Relaxed structures: LiGaS2

In LiGaS2, one S atom in 16 was replaced by Cl, As or Br. All runs used one cell of 32 atoms, in which the atoms and the lattice relaxed.

Cl substituting for S in LiGaS2 (I-42d), 1 in 16, relaxed in PBE (GPAW):
32
Lattice="-7.9514 0.0475 0.068 0.0475 -7.9515 -0.0626 -4.0752 4.0826 10.7403" pbc="T T T"
Li -7.825 -6.911 0.041
S -3.768 -0.971 1.183
S -3.831 -5.054 1.272
S -7.744 -1.071 1.322
S -7.972 -4.85 1.368
Ga -5.706 -1.089 2.493
Li -5.874 -4.935 2.63
Ga -1.941 -4.923 2.62
Li -1.813 -0.95 2.657
S -2.01 -3.02 3.963
S -5.814 -2.908 3.983
Cl -6.082 0.907 4.028
S -1.945 1.127 4.008
Ga -3.912 -2.95 5.307
Li -7.891 -2.775 5.335
Li -3.972 1.068 5.362
Ga -8.077 1.284 5.565
S -3.886 -1.029 6.626
S -4.043 -4.838 6.656
S -8.058 -0.753 6.737
S -7.911 -4.729 6.811
Ga -5.936 -4.809 8.025
Li -5.946 -0.881 7.954
Ga -9.953 -0.901 8.071
Li -10.018 3.128 8.177
S -5.957 -2.888 9.334
S -5.899 1.158 9.298
S -9.862 -2.782 9.435
S -10.057 1.011 9.4
Ga -7.878 -2.866 10.645
Li -7.94 1.051 10.621
Ga -11.968 1.116 10.73

As substituting for S in LiGaS2 (I-42d), 1 in 16, spin-polarized, relaxed in PBE (GPAW):
32
Lattice="-8.0076 -0.0154 0.0504 -0.0154 -8.0076 -0.0449 -4.048 4.0553 10.5533" pbc="T T T"
S -3.819 -5.099 1.21
S -4.023 -0.993 1.248
S -8.026 -4.969 1.332
S -7.89 -1.145 1.298
Li -5.853 -4.748 2.435
Ga -1.951 -5.002 2.589
Ga -5.951 -0.993 2.595
Li -1.957 -1.008 2.579
S -2.056 -3.083 3.902
S -5.903 -2.912 3.94
As -5.932 1.033 3.95
S -1.87 1.078 3.912
Ga -3.974 -2.977 5.217
Li -7.988 -2.998 5.274
Ga -7.958 1.016 5.306
Li -3.705 1.129 5.418
S -3.925 -1.043 6.523
S -7.972 -5.063 6.606
S -4.071 -4.844 6.597
S -8.109 -0.923 6.604
Ga -6.028 -4.973 7.862
Ga -10.016 -0.996 7.914
Li -6.007 -0.997 7.857
Li -9.99 3.043 8
S -6.086 -3.061 9.18
S -9.952 -2.895 9.246
S -10.098 0.92 9.228
S -5.905 1.081 9.162
Ga -7.997 -3.002 10.5
Ga -12.013 1.002 10.543
Li -7.973 1.028 10.454
Li -12.028 -2.996 10.553

Br substituting for S in LiGaS2 (I-42d), 1 in 16, relaxed in PBE (GPAW):
32
Lattice="-7.9807 0.0525 0.0801 0.0525 -7.9808 -0.0746 -4.108 4.1154 10.7755" pbc="T T T"
Li -7.857 -6.941 0.053
S -3.82 -5.07 1.249
S -3.761 -0.991 1.162
S -7.776 -1.096 1.317
S -8.019 -4.861 1.366
Li -5.882 -4.859 2.548
Ga -5.712 -1.126 2.456
Ga -1.95 -4.934 2.626
Li -1.817 -0.95 2.665
S -2.026 -3.028 3.97
S -5.834 -2.916 3.989
Br -6.096 0.934 4.047
S -1.965 1.144 4.028
Ga -3.931 -2.952 5.315
Li -7.927 -2.766 5.353
Li -3.908 1.097 5.47
Ga -8.156 1.319 5.639
S -4.066 -4.821 6.693
S -3.909 -1.039 6.654
S -8.125 -0.744 6.78
S -7.967 -4.709 6.858
Ga -5.975 -4.802 8.045
Li -5.988 -0.876 7.968
Ga -10.011 -0.906 8.118
Li -10.076 3.164 8.248
S -5.938 1.176 9.301
S -5.991 -2.882 9.359
S -10.126 1.016 9.436
S -9.913 -2.776 9.494
Li -7.977 1.067 10.623
Ga -7.91 -2.865 10.674
Ga -4.066 1.079 10.675
